Relaxed structures: Fe2Si

Films of Fe2Si were cut with (110) or (101) faces. Each has the bulk's composition, and bare surfaces. The in-plane lattice was held at the bulk's, and all atoms relaxed.

Fe2Si (P4/mmm), spin-polarized, relaxed in PBEsol:
{"group": "P4/mmm", "cell": {"a": 2.768, "c": 8.175}, "sites": [["Fe", "1a", 0, 0, 0], ["Fe", "1d", 0.5, 0.5, 0.5], ["Fe", "2g", 0, 0, 0.3273], ["Si", "2h", 0.5, 0.5, 0.1679]]}

The (110) surface of Fe2Si (P4/mmm), 7.8 Å film, spin-polarized, relaxed in PBEsol:
24
Lattice="8.1745 0 0 0 3.9147 0 0 0 18.8719" pbc="T T F"
Si 1.349 0 6.394
Fe 4.087 0 6.446
Si 6.825 0 6.394
Fe 2.653 1.957 6.538
Fe 5.521 1.957 6.538
Fe 0 1.957 6.58
Fe 2.704 0 8.442
Fe 5.47 0 8.442
Fe 4.087 1.957 8.421
Fe 0 0 8.465
Si 1.366 1.957 8.493
Si 6.808 1.957 8.493
Si 1.366 0 10.379
Si 6.808 0 10.379
Fe 0 1.957 10.407
Fe 2.704 1.957 10.43
Fe 5.47 1.957 10.43
Fe 4.087 0 10.45
Fe 0 0 12.292
Fe 2.653 0 12.334
Fe 5.521 0 12.334
Fe 4.087 1.957 12.426
Si 1.349 1.957 12.478
Si 6.825 1.957 12.478

The (101) surface of Fe2Si (P4/mmm), 10.5 Å film, spin-polarized, relaxed in PBEsol:
24
Lattice="8.6305 0 0 0 2.7681 0 0 0 22.6069" pbc="T T F"
Fe 5.263 0 6.498
Si 0.8 1.384 6.669
Fe 3.428 1.384 7.232
Fe 7.735 0 7.43
Fe 1.719 0 8.259
Si 6.019 1.384 8.262
Fe 4.308 0 9.074
Si 8.595 1.384 9.121
Fe 6.847 0 10.021
Fe 2.564 1.384 9.995
Fe 0.76 0 10.845
Si 5.1 1.384 10.833
Fe 3.432 0 11.762
Si 7.723 1.384 11.774
Fe 5.976 0 12.586
Fe 1.628 1.384 12.612
Fe 8.515 0 13.533
Si 4.228 1.384 13.486
Fe 2.473 0 14.348
Si 6.804 1.384 14.345
Fe 5.088 0 15.177
Fe 0.764 1.384 15.375
Si 3.393 1.384 15.938
Fe 7.56 0 16.109
